Relaxed structures: Fe6Ga

In Fe6Ga, a fraction x of the Ga atoms was replaced by Sn. Every composition used one cell of 14 atoms with 2 of these sites, and the atoms and the lattice relaxed.

Fe6Ga (C2/m), spin-polarized, relaxed in r2SCAN (VASP):
{"group": "C2/m", "cell": {"a": 7.053, "b": 4.073, "c": 6.259, "beta": 112.03}, "sites": [["Fe", "4i", 0.0724, 0.5, 0.7173], ["Fe", "4i", 0.1444, 0, 0.4331], ["Fe", "4i", 0.2174, 0.5, 0.1523], ["Ga", "2a", 0, 0, 0]]}

Fe6Ga (C2/m), spin-polarized, relaxed in PBEsol (GPAW):
{"group": "C2/m", "cell": {"a": 6.952, "b": 4.014, "c": 6.183, "beta": 112.02}, "sites": [["Fe", "4i", 0.0721, 0.5, 0.7162], ["Fe", "4i", 0.1457, 0, 0.437], ["Fe", "4i", 0.2176, 0.5, 0.1529], ["Ga", "2a", 0, 0, 0]]}

Fe12GaSn (P2/m), spin-polarized, relaxed in PBEsol (GPAW):
{"group": "P2/m", "cell": {"a": 6.275, "b": 4.054, "c": 7.034, "beta": 111.88}, "sites": [["Fe", "2m", 0.1546, 0, 0.7108], ["Fe", "2m", 0.2877, 0, 0.4305], ["Fe", "2m", 0.4451, 0, 0.1488], ["Fe", "2n", 0.1644, 0.5, 0.2294], ["Fe", "2n", 0.286, 0.5, 0.9271], ["Fe", "2n", 0.4342, 0.5, 0.6447], ["Ga", "1f", 0, 0.5, 0.5], ["Sn", "1a", 0, 0, 0]]}

Fe6Sn (C2/m), spin-polarized, relaxed in r2SCAN (VASP):
{"group": "C2/m", "cell": {"a": 7.228, "b": 4.177, "c": 6.469, "beta": 111.92}, "sites": [["Fe", "4i", 0.0705, 0.5, 0.7115], ["Fe", "4i", 0.1469, 0, 0.4407], ["Fe", "4i", 0.2233, 0.5, 0.1699], ["Sn", "2a", 0, 0, 0]]}

Fe6Sn (C2/m), spin-polarized, relaxed in PBEsol (GPAW):
{"group": "C2/m", "cell": {"a": 7.085, "b": 4.092, "c": 6.38, "beta": 111.72}, "sites": [["Fe", "4i", 0.0698, 0.5, 0.7093], ["Fe", "4i", 0.1471, 0, 0.4414], ["Fe", "4i", 0.2227, 0.5, 0.1684], ["Sn", "2a", 0, 0, 0]]}
